Relaxed structures: LiNbO2

In LiNbO2, one Nb atom in 8 was replaced by Ce or Gd. All runs used one cell of 32 atoms, in which the atoms and the lattice relaxed.

Ce substituting for Nb in LiNbO2 (P63/mmc), 1 in 8, spin-polarized, relaxed in PBEsol (VASP):
{"group": "P-6m2", "cell": {"a": 5.897, "c": 10.413}, "sites": [["Ce", "1a", 0, 0, 0], ["Li", "2h", "1/3", "2/3", 0.2474], ["Li", "6n", 0.3376, 0.1688, 0.2519], ["Nb", "1f", "2/3", "1/3", 0.5], ["Nb", "3j", 0.0017, 0.5009, 0], ["Nb", "3k", 0.1667, 0.3333, 0.5], ["O", "2g", 0, 0, 0.3752], ["O", "2i", "2/3", "1/3", 0.1236], ["O", "6n", 0.1776, 0.3551, 0.1314], ["O", "6n", 0.5007, 0.0014, 0.376]]}

Ce substituting for Nb in LiNbO2 (P63/mmc), 1 in 8, spin-polarized, relaxed in r2SCAN (VASP):
{"group": "P-6m2", "cell": {"a": 5.92, "c": 10.444}, "sites": [["Ce", "1a", 0, 0, 0], ["Li", "2h", "1/3", "2/3", 0.2474], ["Li", "6n", 0.3372, 0.1686, 0.2526], ["Nb", "1f", "2/3", "1/3", 0.5], ["Nb", "3j", 0.0017, 0.5008, 0], ["Nb", "3k", 0.1667, 0.3333, 0.5], ["O", "2g", 0, 0, 0.3746], ["O", "2i", "2/3", "1/3", 0.1244], ["O", "6n", 0.1774, 0.3547, 0.1317], ["O", "6n", 0.5008, 0.0016, 0.3756]]}
